Relaxed structures: TiNb3CN3

In TiNb3CN3, every Nb atom was replaced by V or Mo. Each began in the structure of TiNb3CN3, and the atoms and the lattice relaxed within its symmetry.

TiNb3CN3 (Pm-3m), relaxed in LDA (VASP) (doubtful: the pseudopotential, basis or grid may have caused an error):
{"group": "Pm-3m", "cell": {"a": 4.366}, "sites": [["C", "1a", 0, 0, 0], ["N", "3c", 0, 0.5, 0.5], ["Nb", "3d", 0, 0, 0.5], ["Ti", "1b", 0.5, 0.5, 0.5]]}

TiNb3CN3 (Pm-3m), relaxed in rMS-RPBEl (VASP):
{"group": "Pm-3m", "cell": {"a": 4.394}, "sites": [["C", "1a", 0, 0, 0], ["N", "3c", 0, 0.5, 0.5], ["Nb", "3d", 0, 0, 0.5], ["Ti", "1b", 0.5, 0.5, 0.5]]}

TiNb3CN3 (Pm-3m), relaxed in LAK (VASP) (doubtful: the pseudopotential, basis or grid may have caused an error):
{"group": "Pm-3m", "cell": {"a": 4.462}, "sites": [["C", "1a", 0, 0, 0], ["N", "3c", 0, 0.5, 0.5], ["Nb", "3d", 0, 0, 0.5], ["Ti", "1b", 0.5, 0.5, 0.5]]}

TiNb3CN3 (Pm-3m), relaxed in HSE06 (our DFT code):
{"group": "Pm-3m", "cell": {"a": 4.364}, "sites": [["C", "1a", 0, 0, 0], ["N", "3c", 0, 0.5, 0.5], ["Nb", "3d", 0, 0, 0.5], ["Ti", "1b", 0.5, 0.5, 0.5]]}

TiNb3CN3 (Pm-3m), relaxed in HSEsol (our DFT code):
{"group": "Pm-3m", "cell": {"a": 4.341}, "sites": [["C", "1a", 0, 0, 0], ["N", "3c", 0, 0.5, 0.5], ["Nb", "3d", 0, 0, 0.5], ["Ti", "1b", 0.5, 0.5, 0.5]]}

TiV3CN3 (Pm-3m), relaxed in PBEsol (our DFT code):
{"group": "Pm-3m", "cell": {"a": 4.116}, "sites": [["C", "1a", 0, 0, 0], ["N", "3c", 0, 0.5, 0.5], ["Ti", "1b", 0.5, 0.5, 0.5], ["V", "3d", 0, 0, 0.5]]}

TiV3CN3 (Pm-3m), relaxed in LDA (VASP):
{"group": "Pm-3m", "cell": {"a": 4.097}, "sites": [["C", "1a", 0, 0, 0], ["N", "3c", 0, 0.5, 0.5], ["Ti", "1b", 0.5, 0.5, 0.5], ["V", "3d", 0, 0, 0.5]]}

TiV3CN3 (Pm-3m), relaxed in rMS-RPBEl (VASP):
{"group": "Pm-3m", "cell": {"a": 4.158}, "sites": [["C", "1a", 0, 0, 0], ["N", "3c", 0, 0.5, 0.5], ["Ti", "1b", 0.5, 0.5, 0.5], ["V", "3d", 0, 0, 0.5]]}

TiV3CN3 (Pm-3m), relaxed in LAK (VASP):
{"group": "Pm-3m", "cell": {"a": 4.188}, "sites": [["C", "1a", 0, 0, 0], ["N", "3c", 0, 0.5, 0.5], ["Ti", "1b", 0.5, 0.5, 0.5], ["V", "3d", 0, 0, 0.5]]}

TiV3CN3 (Pm-3m), relaxed in HSE06 (our DFT code):
{"group": "Pm-3m", "cell": {"a": 4.113}, "sites": [["C", "1a", 0, 0, 0], ["N", "3c", 0, 0.5, 0.5], ["Ti", "1b", 0.5, 0.5, 0.5], ["V", "3d", 0, 0, 0.5]]}

TiV3CN3 (Pm-3m), relaxed in HSEsol (our DFT code):
{"group": "Pm-3m", "cell": {"a": 4.086}, "sites": [["C", "1a", 0, 0, 0], ["N", "3c", 0, 0.5, 0.5], ["Ti", "1b", 0.5, 0.5, 0.5], ["V", "3d", 0, 0, 0.5]]}

TiMo3CN3 (Pm-3m), unstable to distortion according to a learned potential, relaxed in PBEsol (our DFT code):
{"group": "Pm-3m", "cell": {"a": 4.28}, "sites": [["C", "1a", 0, 0, 0], ["Mo", "3d", 0, 0, 0.5], ["N", "3c", 0, 0.5, 0.5], ["Ti", "1b", 0.5, 0.5, 0.5]]}

TiMo3CN3 (Pm-3m), unstable to distortion according to a learned potential, relaxed in LDA (VASP):
{"group": "Pm-3m", "cell": {"a": 4.258}, "sites": [["C", "1a", 0, 0, 0], ["Mo", "3d", 0, 0, 0.5], ["N", "3c", 0, 0.5, 0.5], ["Ti", "1b", 0.5, 0.5, 0.5]]}

TiMo3CN3 (Pm-3m), unstable to distortion according to a learned potential, relaxed in rMS-RPBEl (VASP):
{"group": "Pm-3m", "cell": {"a": 4.316}, "sites": [["C", "1a", 0, 0, 0], ["Mo", "3d", 0, 0, 0.5], ["N", "3c", 0, 0.5, 0.5], ["Ti", "1b", 0.5, 0.5, 0.5]]}

TiMo3CN3 (Pm-3m), unstable to distortion according to a learned potential, relaxed in LAK (VASP):
{"group": "Pm-3m", "cell": {"a": 4.353}, "sites": [["C", "1a", 0, 0, 0], ["Mo", "3d", 0, 0, 0.5], ["N", "3c", 0, 0.5, 0.5], ["Ti", "1b", 0.5, 0.5, 0.5]]}

TiMo3CN3 (Pm-3m), unstable to distortion according to a learned potential, relaxed in HSE06 (our DFT code):
{"group": "Pm-3m", "cell": {"a": 4.277}, "sites": [["C", "1a", 0, 0, 0], ["Mo", "3d", 0, 0, 0.5], ["N", "3c", 0, 0.5, 0.5], ["Ti", "1b", 0.5, 0.5, 0.5]]}

TiMo3CN3 (Pm-3m), unstable to distortion according to a learned potential, relaxed in HSEsol (our DFT code):
{"group": "Pm-3m", "cell": {"a": 4.253}, "sites": [["C", "1a", 0, 0, 0], ["Mo", "3d", 0, 0, 0.5], ["N", "3c", 0, 0.5, 0.5], ["Ti", "1b", 0.5, 0.5, 0.5]]}

TiMo3CN3 (Pm-3m), held on the lattice of TiNb3CN3, relaxed in r2SCAN (our DFT code):
{"group": "Pm-3m", "cell": {"a": 4.393}, "sites": [["C", "1a", 0, 0, 0], ["Mo", "3d", 0, 0, 0.5], ["N", "3c", 0, 0.5, 0.5], ["Ti", "1b", 0.5, 0.5, 0.5]]}

TiMo3CN3 (Pm-3m), held on the lattice of TiNb3CN3, relaxed in PBEsol (our DFT code):
{"group": "Pm-3m", "cell": {"a": 4.363}, "sites": [["C", "1a", 0, 0, 0], ["Mo", "3d", 0, 0, 0.5], ["N", "3c", 0, 0.5, 0.5], ["Ti", "1b", 0.5, 0.5, 0.5]]}

TiMo3CN3 (Pm-3m), held on the lattice of TiNb3CN3, relaxed in LDA (VASP) (doubtful: the pseudopotential, basis or grid may have caused an error):
{"group": "Pm-3m", "cell": {"a": 4.366}, "sites": [["C", "1a", 0, 0, 0], ["Mo", "3d", 0, 0, 0.5], ["N", "3c", 0, 0.5, 0.5], ["Ti", "1b", 0.5, 0.5, 0.5]]}

TiMo3CN3 (Pm-3m), held on the lattice of TiNb3CN3, relaxed in rMS-RPBEl (VASP):
{"group": "Pm-3m", "cell": {"a": 4.394}, "sites": [["C", "1a", 0, 0, 0], ["Mo", "3d", 0, 0, 0.5], ["N", "3c", 0, 0.5, 0.5], ["Ti", "1b", 0.5, 0.5, 0.5]]}

TiMo3CN3 (Pm-3m), held on the lattice of TiNb3CN3, relaxed in LAK (VASP) (doubtful: the pseudopotential, basis or grid may have caused an error):
{"group": "Pm-3m", "cell": {"a": 4.461}, "sites": [["C", "1a", 0, 0, 0], ["Mo", "3d", 0, 0, 0.5], ["N", "3c", 0, 0.5, 0.5], ["Ti", "1b", 0.5, 0.5, 0.5]]}

TiMo3CN3 (Pm-3m), held on the lattice of TiNb3CN3, relaxed in HSE06 (our DFT code):
{"group": "Pm-3m", "cell": {"a": 4.364}, "sites": [["C", "1a", 0, 0, 0], ["Mo", "3d", 0, 0, 0.5], ["N", "3c", 0, 0.5, 0.5], ["Ti", "1b", 0.5, 0.5, 0.5]]}

TiMo3CN3 (Pm-3m), held on the lattice of TiNb3CN3, relaxed in HSEsol (our DFT code):
{"group": "Pm-3m", "cell": {"a": 4.341}, "sites": [["C", "1a", 0, 0, 0], ["Mo", "3d", 0, 0, 0.5], ["N", "3c", 0, 0.5, 0.5], ["Ti", "1b", 0.5, 0.5, 0.5]]}
